Relaxed structures: Ti2Sn

The amount of Lu in Ti2Sn was varied, by putting it in place of one Ti atom (11-fold site) in cells of 36, 18 and 6 atoms. In each cell the atoms and the lattice relaxed.

Ti2Sn (P63/mmc), relaxed in HSE12s:
{"group": "P6_3/mmc", "cell": {"a": 4.703, "c": 5.603}, "sites": [["Sn", "2d", "1/3", "2/3", 0.75], ["Ti", "2a", 0, 0, 0], ["Ti", "2c", "1/3", "2/3", 0.25]]}

Lu substituting for Ti (11-fold site) in Ti2Sn (P63/mmc), 4.17% Lu, relaxed in r2SCAN:
{"group": "P-62m", "cell": {"a": 8.235, "c": 11.304}, "sites": [["Lu", "1b", 0, 0, 0.5], ["Sn", "2e", 0, 0, 0.2437], ["Sn", "3f", 0, 0.333, 0], ["Sn", "3g", 0, 0.3423, 0.5], ["Sn", "4h", "1/3", "2/3", 0.2496], ["Ti", "1a", 0, 0, 0], ["Ti", "2c", "1/3", "2/3", 0], ["Ti", "2d", "1/3", "2/3", 0.5], ["Ti", "6i", 0, 0.3338, 0.2498], ["Ti", "6i", 0, 0.6618, 0.3711], ["Ti", "6i", 0, 0.665, 0.1233]]}

Lu substituting for Ti (11-fold site) in Ti2Sn (P63/mmc), 4.17% Lu, relaxed in PBEsol:
{"group": "P-62m", "cell": {"a": 8.171, "c": 11.19}, "sites": [["Lu", "1b", 0, 0, 0.5], ["Sn", "2e", 0, 0, 0.2437], ["Sn", "3f", 0, 0.3331, 0], ["Sn", "3g", 0, 0.3424, 0.5], ["Sn", "4h", "1/3", "2/3", 0.2496], ["Ti", "1a", 0, 0, 0], ["Ti", "2c", "1/3", "2/3", 0], ["Ti", "2d", "1/3", "2/3", 0.5], ["Ti", "6i", 0, 0.3337, 0.2497], ["Ti", "6i", 0, 0.6621, 0.3712], ["Ti", "6i", 0, 0.6652, 0.1235]]}

Lu substituting for Ti (11-fold site) in Ti2Sn (P63/mmc), 4.17% Lu, relaxed in HSE06:
{"group": "P-62m", "cell": {"a": 8.195, "c": 11.285}, "sites": [["Lu", "1b", 0, 0, 0.5], ["Sn", "2e", 0, 0, 0.2433], ["Sn", "3f", 0, 0.6671, 0], ["Sn", "3g", 0, 0.6572, 0.5], ["Sn", "4h", "1/3", "2/3", 0.2497], ["Ti", "1a", 0, 0, 0], ["Ti", "2c", "1/3", "2/3", 0], ["Ti", "2d", "1/3", "2/3", 0.5], ["Ti", "6i", 0, 0.3355, 0.1226], ["Ti", "6i", 0, 0.3389, 0.3705], ["Ti", "6i", 0, 0.6659, 0.2496]]}

Lu substituting for Ti (11-fold site) in Ti2Sn (P63/mmc), 4.17% Lu, relaxed in HSE12s:
{"group": "P-62m", "cell": {"a": 8.187, "c": 11.288}, "sites": [["Lu", "1a", 0, 0, 0], ["Sn", "2e", 0, 0, 0.2568], ["Sn", "3f", 0, 0.343, 0], ["Sn", "3g", 0, 0.333, 0.5], ["Sn", "4h", "1/3", "2/3", 0.2503], ["Ti", "1b", 0, 0, 0.5], ["Ti", "2c", "1/3", "2/3", 0], ["Ti", "2d", "1/3", "2/3", 0.5], ["Ti", "6i", 0, 0.3341, 0.2504], ["Ti", "6i", 0, 0.6608, 0.1296], ["Ti", "6i", 0, 0.6645, 0.3773]]}

Lu substituting for Ti (11-fold site) in Ti2Sn (P63/mmc), 8.33% Lu, relaxed in r2SCAN:
{"group": "R32", "cell": {"a": 8.276, "c": 17.044}, "sites": [["Lu", "3a", 0, 0, 0], ["Sn", "3b", 0, 0, 0.5], ["Sn", "6c", 0, 0, 0.1716], ["Sn", "9d", 0, 0.3422, 0], ["Ti", "6c", 0, 0, 0.3358], ["Ti", "9e", 0, 0.3328, 0.5], ["Ti", "18f", 0.0014, 0.6632, 0.0845]]}

Lu substituting for Ti (11-fold site) in Ti2Sn (P63/mmc), 8.33% Lu, relaxed in PBEsol:
{"group": "R32", "cell": {"a": 8.212, "c": 16.871}, "sites": [["Lu", "3a", 0, 0, 0], ["Sn", "3b", 0, 0, 0.5], ["Sn", "6c", 0, 0, 0.1717], ["Sn", "9d", 0, 0.3424, 0], ["Ti", "6c", 0, 0, 0.3361], ["Ti", "9e", 0, 0.3328, 0.5], ["Ti", "18f", 0.0012, 0.6636, 0.0847]]}

Lu substituting for Ti (11-fold site) in Ti2Sn (P63/mmc), 8.33% Lu, relaxed in HSE06:
{"group": "R32", "cell": {"a": 8.242, "c": 17.026}, "sites": [["Lu", "3b", 0, 0, 0.5], ["Sn", "3a", 0, 0, 0], ["Sn", "6c", 0, 0, 0.3283], ["Sn", "9e", 0, 0.3426, 0.5], ["Ti", "6c", 0, 0, 0.1643], ["Ti", "9d", 0, 0.3327, 0], ["Ti", "18f", 0.0019, 0.663, 0.5843]]}

Lu substituting for Ti (11-fold site) in Ti2Sn (P63/mmc), 8.33% Lu, relaxed in HSE12s:
{"group": "R32", "cell": {"a": 8.234, "c": 17.044}, "sites": [["Lu", "3b", 0, 0, 0.5], ["Sn", "3a", 0, 0, 0], ["Sn", "6c", 0, 0, 0.3283], ["Sn", "9e", 0, 0.3428, 0.5], ["Ti", "6c", 0, 0, 0.1645], ["Ti", "9d", 0, 0.3326, 0], ["Ti", "18f", 0.0021, 0.6628, 0.5843]]}

Lu substituting for Ti (11-fold site) in Ti2Sn (P63/mmc), 25% Lu, relaxed in r2SCAN:
6
Lattice="4.8695 0 0 -2.4347 4.2171 0 0 0 5.8261" pbc="T T T"
Sn 2.435 1.406 1.457
Lu 0 2.811 1.457
Ti 0 0 3.036
Ti 2.435 1.406 4.37
Sn 0 2.811 4.37
Ti 0 0 5.703

Lu substituting for Ti (11-fold site) in Ti2Sn (P63/mmc), 25% Lu, relaxed in PBEsol:
6
Lattice="4.8304 0 0 -2.4152 4.1832 0 0 0 5.7641" pbc="T T T"
Sn 2.415 1.394 1.441
Lu 0 2.789 1.441
Ti 0 0 3.007
Ti 2.415 1.394 4.323
Sn 0 2.789 4.323
Ti 0 0 5.639

Lu substituting for Ti (11-fold site) in Ti2Sn (P63/mmc), 25% Lu, relaxed in HSE06:
6
Lattice="4.8581 0 0 -2.4291 4.2073 0 0 0 5.8262" pbc="T T T"
Sn 2.429 1.402 1.457
Lu 0 2.805 1.457
Ti 0 0 3.058
Ti 2.429 1.402 4.37
Sn 0 2.805 4.37
Ti 0 0 5.681

Lu substituting for Ti (11-fold site) in Ti2Sn (P63/mmc), 25% Lu, relaxed in HSE12s:
6
Lattice="4.8514 0 0 -2.4257 4.2015 0 0 0 5.8367" pbc="T T T"
Sn 2.426 1.4 1.459
Lu 0 2.801 1.459
Ti 0 0 3.038
Ti 2.426 1.4 4.378
Sn 0 2.801 4.378
Ti 0 0 5.717
